Relaxed structures: Ca2ZnGa7

One point defect at a time was put into Ca2ZnGa7: Zn-on-Ga antisite (site 1 of 5); C interstitial. The perfect cell has 30 atoms. Its lattice was held, and the atoms relaxed.

Ca2ZnGa7 (P-4m2), relaxed in r2SCAN:
{"group": "P-4m2", "cell": {"a": 4.25, "c": 10.779}, "sites": [["Ca", "2g", 0, 0.5, 0.7529], ["Ga", "1b", 0.5, 0.5, 0], ["Ga", "1c", 0.5, 0.5, 0.5], ["Ga", "1d", 0, 0, 0.5], ["Ga", "2g", 0, 0.5, 0.1348], ["Ga", "2g", 0, 0.5, 0.3625], ["Zn", "1a", 0, 0, 0]]}

Ca2ZnGa7 (P-4m2), relaxed in PBEsol:
{"group": "P-4m2", "cell": {"a": 4.224, "c": 10.747}, "sites": [["Ca", "2g", 0, 0.5, 0.7532], ["Ga", "1b", 0.5, 0.5, 0], ["Ga", "1c", 0.5, 0.5, 0.5], ["Ga", "1d", 0, 0, 0.5], ["Ga", "2g", 0, 0.5, 0.1348], ["Ga", "2g", 0, 0.5, 0.3618], ["Zn", "1a", 0, 0, 0]]}

A neutral Zn-on-Ga antisite (site 1 of 5) in Ca2ZnGa7 (P-4m2), 30-atom cell, relaxed in r2SCAN:
{"group": "C222", "cell": {"a": 6.01, "b": 18.03, "c": 10.779}, "sites": [["Ca", "4k", 0.25, 0.25, 0.7546], ["Ca", "8l", 0.2493, 0.4169, 0.2458], ["Ga", "2c", 0, 0.5, 0.5], ["Ga", "2d", 0, 0, 0.5], ["Ga", "4g", 0, 0.1659, 0], ["Ga", "4h", 0, 0.1671, 0.5], ["Ga", "4h", 0, 0.3333, 0.5], ["Ga", "4k", 0.25, 0.25, 0.1329], ["Ga", "4k", 0.25, 0.25, 0.3608], ["Ga", "8l", 0.248, 0.4179, 0.8658], ["Ga", "8l", 0.2488, 0.0838, 0.6384], ["Zn", "2a", 0, 0, 0], ["Zn", "2b", 0, 0.5, 0], ["Zn", "4g", 0, 0.3355, 0]]}

A neutral Zn-on-Ga antisite (site 1 of 5) in Ca2ZnGa7 (P-4m2), 30-atom cell, relaxed in PBEsol:
{"group": "C222", "cell": {"a": 5.973, "b": 17.92, "c": 10.747}, "sites": [["Ca", "4k", 0.25, 0.25, 0.7543], ["Ca", "8l", 0.2495, 0.4168, 0.2461], ["Ga", "2c", 0, 0.5, 0.5], ["Ga", "2d", 0, 0, 0.5], ["Ga", "4g", 0, 0.1657, 0], ["Ga", "4h", 0, 0.1671, 0.5], ["Ga", "4h", 0, 0.3333, 0.5], ["Ga", "4k", 0.25, 0.25, 0.1329], ["Ga", "4k", 0.25, 0.25, 0.3604], ["Ga", "8l", 0.2474, 0.4181, 0.8658], ["Ga", "8l", 0.249, 0.0838, 0.6389], ["Zn", "2a", 0, 0, 0], ["Zn", "2b", 0, 0.5, 0], ["Zn", "4g", 0, 0.3353, 0]]}

A neutral C interstitial in Ca2ZnGa7 (P-4m2), 30-atom cell, relaxed in r2SCAN:
31
Lattice="4.2497 4.2497 0 -4.2497 8.4993 0 0 0 10.7792" pbc="T T T"
Ga 2.096 4.33 1.309
Ga -2.096 8.419 1.309
Ga -2.125 4.25 1.473
Ca -0.029 2.099 2.58
Ca 0 6.374 2.645
Ca 0.029 10.65 2.58
Ga 2.126 4.101 3.748
Ga -2.126 8.648 3.748
C 2.125 2.125 3.824
Ga -2.125 4.25 3.927
Ga 0 0 5.381
Ga 0.025 4.286 5.405
Ga 2.104 6.306 5.355
Ga -2.104 6.443 5.355
Ga -0.025 8.463 5.405
Ga 2.125 2.125 5.771
Ga -0.079 2.134 6.88
Ga 0 6.374 6.86
Ga 0.079 10.615 6.88
Ca -2.125 4.25 8.13
Ca 2.121 4.25 8.191
Ca -2.121 8.499 8.191
Ga -0.016 2.139 9.303
Ga 0 6.374 9.284
Ga 0.016 10.61 9.303
Zn 0 0 10.722
Ga 2.125 2.125 10.737
Zn -0.059 4.255 10.743
Ga -2.11 6.3 10.723
Ga 2.11 6.449 10.723
Zn 0.059 8.494 10.743

A neutral C interstitial in Ca2ZnGa7 (P-4m2), 30-atom cell, relaxed in PBEsol:
31
Lattice="4.2237 4.2237 0 -4.2237 8.4474 0 0 0 10.7468" pbc="T T T"
Ga 2.08 4.305 1.306
Ga -2.08 8.366 1.306
Ga -2.112 4.224 1.476
Ca -0.028 2.086 2.567
Ca 0 6.336 2.634
Ca 0.028 10.585 2.567
Ga 2.113 4.087 3.737
Ga -2.113 8.584 3.737
C 2.112 2.112 3.802
Ga -2.112 4.224 3.916
Ga 2.088 6.264 5.332
Ga -2.088 6.407 5.332
Ga 0 0 5.364
Ga 0.028 4.247 5.388
Ga -0.028 8.424 5.388
Ga 2.112 2.112 5.757
Ga 0 6.336 6.842
Ga -0.09 2.115 6.867
Ga 0.09 10.556 6.867
Ca -2.112 4.224 8.106
Ca 2.106 4.22 8.166
Ca -2.106 8.451 8.166
Ga -0.012 2.125 9.278
Ga 0 6.336 9.252
Ga 0.012 10.546 9.278
Zn 0 0 10.692
Ga 2.112 2.112 10.713
Zn -0.061 4.232 10.709
Ga -2.096 6.255 10.689
Ga 2.096 6.416 10.689
Zn 0.061 8.44 10.709
